Relaxed structures: TaAs

In TaAs, one As atom in 18 was replaced by P, Ge or Sn. All runs used one cell of 36 atoms, in which the atoms and the lattice relaxed.

TaAs (I41md), relaxed in revTPSS (VASP):
{"group": "I4_1md", "cell": {"a": 3.434, "c": 11.604}, "sites": [["As", "4a", 0, 0, 0.9177], ["Ta", "4a", 0, 0, 0.4997]]}

P substituting for As in TaAs (I41md), 1 in 18, relaxed in PBE (VASP):
{"group": "Imm2", "cell": {"a": 10.355, "b": 10.36, "c": 11.782}, "sites": [["As", "2a", 0, 0, 0.7494], ["As", "4c", 0.1656, 0.5, 0.2486], ["As", "4c", 0.1666, 0, 0.9992], ["As", "4d", 0, 0.166, 0.5], ["As", "4d", 0, 0.3327, 0.749], ["As", "8e", 0.1673, 0.1666, 0.2497], ["As", "8e", 0.1674, 0.3322, 0.9987], ["P", "2b", 0, 0.5, 0.4999], ["Ta", "2a", 0, 0, 0.1669], ["Ta", "2b", 0, 0.5, 0.9165], ["Ta", "4c", 0.1635, 0.5, 0.6639], ["Ta", "4c", 0.1668, 0, 0.4167], ["Ta", "4d", 0, 0.1666, 0.9166], ["Ta", "4d", 0, 0.3325, 0.1663], ["Ta", "8e", 0.1626, 0.3366, 0.4181], ["Ta", "8e", 0.1671, 0.1664, 0.6669]]}

Ge substituting for As in TaAs (I41md), 1 in 18, relaxed in PBE (VASP):
{"group": "Imm2", "cell": {"a": 10.373, "b": 10.431, "c": 11.743}, "sites": [["As", "2a", 0, 0, 0.5845], ["As", "4c", 0.1664, 0.5, 0.0853], ["As", "4c", 0.1675, 0, 0.834], ["As", "4d", 0, 0.1666, 0.3343], ["As", "4d", 0, 0.3337, 0.5834], ["As", "8e", 0.1664, 0.3336, 0.8343], ["As", "8e", 0.1668, 0.1663, 0.0842], ["Ge", "2b", 0, 0.5, 0.334], ["Ta", "2a", 0, 0, 0.1669], ["Ta", "2b", 0, 0.5, 0.9168], ["Ta", "4c", 0.1664, 0.5, 0.6667], ["Ta", "4c", 0.1668, 0, 0.4164], ["Ta", "4d", 0, 0.1662, 0.9162], ["Ta", "4d", 0, 0.3327, 0.1666], ["Ta", "8e", 0.1666, 0.1669, 0.6667], ["Ta", "8e", 0.167, 0.3328, 0.416]]}

Sn substituting for As in TaAs (I41md), 1 in 18, relaxed in PBE (VASP):
{"group": "Imm2", "cell": {"a": 10.416, "b": 10.494, "c": 11.754}, "sites": [["As", "2a", 0, 0, 0.5849], ["As", "4c", 0.1649, 0.5, 0.0854], ["As", "4c", 0.169, 0, 0.8355], ["As", "4d", 0, 0.1658, 0.3342], ["As", "4d", 0, 0.3315, 0.5821], ["As", "8e", 0.1639, 0.3351, 0.833], ["As", "8e", 0.167, 0.1647, 0.0853], ["Sn", "2b", 0, 0.5, 0.3364], ["Ta", "2a", 0, 0, 0.1675], ["Ta", "2b", 0, 0.5, 0.9169], ["Ta", "4c", 0.1646, 0.5, 0.6657], ["Ta", "4c", 0.1672, 0, 0.416], ["Ta", "4d", 0, 0.1659, 0.9162], ["Ta", "4d", 0, 0.3272, 0.1623], ["Ta", "8e", 0.1671, 0.166, 0.667], ["Ta", "8e", 0.1722, 0.3248, 0.4179]]}

Sn substituting for As in TaAs (I41md), 1 in 18, relaxed in revTPSS (VASP):
{"group": "Imm2", "cell": {"a": 10.346, "b": 10.409, "c": 11.557}, "sites": [["As", "2a", 0, 0, 0.5851], ["As", "4c", 0.1646, 0.5, 0.0861], ["As", "4c", 0.169, 0, 0.8358], ["As", "4d", 0, 0.1657, 0.3347], ["As", "4d", 0, 0.3314, 0.5819], ["As", "8e", 0.1636, 0.3352, 0.8331], ["As", "8e", 0.1669, 0.1647, 0.0857], ["Sn", "2b", 0, 0.5, 0.3379], ["Ta", "2a", 0, 0, 0.1673], ["Ta", "2b", 0, 0.5, 0.9167], ["Ta", "4c", 0.1644, 0.5, 0.6649], ["Ta", "4c", 0.1674, 0, 0.4158], ["Ta", "4d", 0, 0.1659, 0.916], ["Ta", "4d", 0, 0.3273, 0.1623], ["Ta", "8e", 0.1671, 0.166, 0.6666], ["Ta", "8e", 0.1726, 0.3245, 0.4175]]}
